Relaxed structures: LaScNi2Si2

Films of LaScNi2Si2 with (11-20) faces were cut to different thicknesses. Each has the bulk's composition, and bare surfaces. Indices refer to the conventional cell of the ordered crystal (P-3m1). The in-plane lattice was held at the bulk's, and all atoms relaxed.

LaScNi2Si2 (P-3m1), relaxed in PBEsol:
{"group": "P-3m1", "cell": {"a": 4.113, "c": 6.995}, "sites": [["La", "1a", 0, 0, 0], ["Ni", "2d", "1/3", "2/3", 0.3247], ["Sc", "1b", 0, 0, 0.5], ["Si", "2d", "1/3", "2/3", 0.7017]]}

LaScNi2Si2 (P-3m1), relaxed in r2SCAN+rVV10:
{"group": "P-3m1", "cell": {"a": 4.13, "c": 7.062}, "sites": [["La", "1a", 0, 0, 0], ["Ni", "2d", "1/3", "2/3", 0.3267], ["Sc", "1b", 0, 0, 0.5], ["Si", "2d", "1/3", "2/3", 0.7007]]}

The (11-20) surface of LaScNi2Si2 (P-3m1), 4.1 Å film, relaxed in r2SCAN:
12
Lattice="7.0903 0 0 0 7.1702 0 0 0 15.0574" pbc="T T F"
Sc 3.545 3.585 6.242
Si 2.064 1.23 6.582
Si 5.026 5.941 6.582
Ni 4.345 0.972 6.729
La 0 3.585 6.723
Ni 2.745 6.198 6.729
La 0 0 8.334
Ni 2.745 2.613 8.328
Ni 4.345 4.558 8.328
Si 5.026 2.356 8.475
Si 2.064 4.815 8.475
Sc 3.545 0 8.816

The (11-20) surface of LaScNi2Si2 (P-3m1), 4.1 Å film, relaxed in PBEsol:
12
Lattice="6.9946 0 0 0 7.1246 0 0 0 15.0574" pbc="T T F"
Sc 3.497 3.562 6.238
Si 2.018 1.219 6.582
Si 4.977 5.905 6.582
Ni 4.297 0.973 6.729
La 0 3.562 6.71
Ni 2.698 6.152 6.729
La 0 0 8.347
Ni 2.698 2.589 8.329
Ni 4.297 4.535 8.329
Si 4.977 2.343 8.476
Si 2.018 4.782 8.476
Sc 3.497 0 8.819

The (11-20) surface of LaScNi2Si2 (P-3m1), 4.1 Å film, relaxed in r2SCAN+rVV10:
12
Lattice="7.0612 0 0 0 7.1531 0 0 0 15.0574" pbc="T T F"
Sc 3.531 3.577 6.235
Si 2.051 1.22 6.576
Si 5.01 5.933 6.576
Ni 4.329 0.975 6.735
La 0 3.577 6.71
Ni 2.732 6.178 6.735
La 0 0 8.347
Ni 2.732 2.601 8.322
Ni 4.329 4.552 8.322
Si 5.01 2.356 8.481
Si 2.051 4.797 8.481
Sc 3.531 0 8.823

The (11-20) surface of LaScNi2Si2 (P-3m1), 6.2 Å film, relaxed in r2SCAN:
18
Lattice="7.0903 0 0 0 7.1702 0 0 0 17.1149" pbc="T T F"
Sc 3.545 3.585 6.404
Si 2.152 1.244 6.48
Si 4.938 5.926 6.48
Ni 4.503 1.061 6.627
La 0 3.585 6.635
Ni 2.588 6.11 6.627
La 0 0 8.557
Sc 3.545 0 8.557
Si 4.947 2.404 8.557
Ni 2.285 2.466 8.557
Ni 4.805 4.705 8.557
Si 2.143 4.766 8.557
Ni 4.503 1.061 10.488
La 0 3.585 10.48
Ni 2.588 6.11 10.488
Si 2.152 1.244 10.635
Si 4.938 5.926 10.635
Sc 3.545 3.585 10.711

The (11-20) surface of LaScNi2Si2 (P-3m1), 6.2 Å film, relaxed in PBEsol:
18
Lattice="6.9946 0 0 0 7.1246 0 0 0 17.1149" pbc="T T F"
Sc 3.497 3.562 6.391
Si 2.102 1.227 6.492
Si 4.893 5.898 6.492
Ni 4.452 1.066 6.63
Ni 2.543 6.059 6.63
La 0 3.562 6.658
La 0 0 8.557
Sc 3.497 0 8.557
Ni 2.283 2.44 8.557
Si 4.884 2.393 8.557
Si 2.111 4.732 8.557
Ni 4.712 4.684 8.557
Ni 4.452 1.066 10.485
La 0 3.562 10.456
Ni 2.543 6.059 10.485
Si 2.102 1.227 10.623
Si 4.893 5.898 10.623
Sc 3.497 3.562 10.724

The (11-20) surface of LaScNi2Si2 (P-3m1), 6.2 Å film, relaxed in r2SCAN+rVV10:
18
Lattice="7.0612 0 0 0 7.1531 0 0 0 17.1149" pbc="T T F"
Sc 3.531 3.577 6.395
Si 2.139 1.237 6.478
Si 4.923 5.917 6.478
Ni 4.488 1.064 6.63
La 0 3.577 6.634
Ni 2.574 6.089 6.63
La 0 0 8.557
Sc 3.531 0 8.557
Si 4.928 2.403 8.557
Ni 2.297 2.454 8.557
Si 2.133 4.75 8.557
Ni 4.765 4.699 8.557
Ni 4.488 1.064 10.485
La 0 3.577 10.481
Ni 2.574 6.089 10.485
Si 2.139 1.237 10.636
Si 4.923 5.917 10.636
Sc 3.531 3.577 10.72

The (11-20) surface of LaScNi2Si2 (P-3m1), 8.2 Å film, relaxed in r2SCAN:
24
Lattice="7.0903 0 0 0 7.1702 0 0 0 19.1723" pbc="T T F"
Sc 3.545 3.585 6.432
Si 2.135 1.229 6.491
Si 4.955 5.941 6.491
Ni 4.414 1.024 6.642
La 0 3.585 6.56
Ni 2.676 6.146 6.642
Si 5.012 2.367 8.464
Si 2.078 4.803 8.464
La 0 0 8.603
Ni 2.251 2.407 8.553
Ni 4.839 4.763 8.553
Sc 3.545 0 8.709
Sc 3.545 3.585 10.463
Ni 4.839 1.178 10.619
La 0 3.585 10.57
Ni 2.251 5.992 10.619
Si 2.078 1.218 10.708
Si 5.012 5.952 10.708
Ni 2.676 2.561 12.531
Ni 4.414 4.609 12.531
La 0 0 12.613
Sc 3.545 0 12.741
Si 4.955 2.356 12.681
Si 2.135 4.814 12.681

The (11-20) surface of LaScNi2Si2 (P-3m1), 8.2 Å film, relaxed in PBEsol:
24
Lattice="6.9946 0 0 0 7.1246 0 0 0 19.1723" pbc="T T F"
Sc 3.497 3.562 6.43
Si 2.085 1.218 6.51
Si 4.91 5.906 6.51
Ni 4.369 1.026 6.647
La 0 3.562 6.589
Ni 2.626 6.099 6.647
Si 4.943 2.357 8.477
Si 2.051 4.768 8.477
La 0 0 8.612
Ni 2.211 2.39 8.562
Ni 4.784 4.735 8.562
Sc 3.497 0 8.703
Sc 3.497 3.562 10.469
Ni 4.784 1.172 10.61
La 0 3.562 10.56
Ni 2.211 5.952 10.61
Si 2.051 1.206 10.695
Si 4.943 5.919 10.695
Ni 2.626 2.537 12.525
Ni 4.369 4.588 12.525
La 0 0 12.584
Sc 3.497 0 12.742
Si 4.91 2.344 12.662
Si 2.085 4.781 12.662

The (11-20) surface of LaScNi2Si2 (P-3m1), 8.2 Å film, relaxed in r2SCAN+rVV10:
24
Lattice="7.0612 0 0 0 7.1531 0 0 0 19.1723" pbc="T T F"
Sc 3.531 3.577 6.428
Si 2.12 1.222 6.491
Si 4.941 5.931 6.491
Ni 4.399 1.026 6.646
La 0 3.577 6.562
Ni 2.662 6.127 6.646
Si 4.991 2.365 8.467
Si 2.07 4.788 8.467
La 0 0 8.607
Ni 2.245 2.398 8.553
Ni 4.817 4.756 8.553
Sc 3.531 0 8.709
Sc 3.531 3.577 10.464
Ni 4.817 1.179 10.619
La 0 3.577 10.566
Ni 2.245 5.974 10.619
Si 2.07 1.212 10.705
Si 4.991 5.942 10.705
Ni 2.662 2.551 12.526
Ni 4.399 4.602 12.526
La 0 0 12.611
Sc 3.531 0 12.744
Si 4.941 2.355 12.681
Si 2.12 4.798 12.681
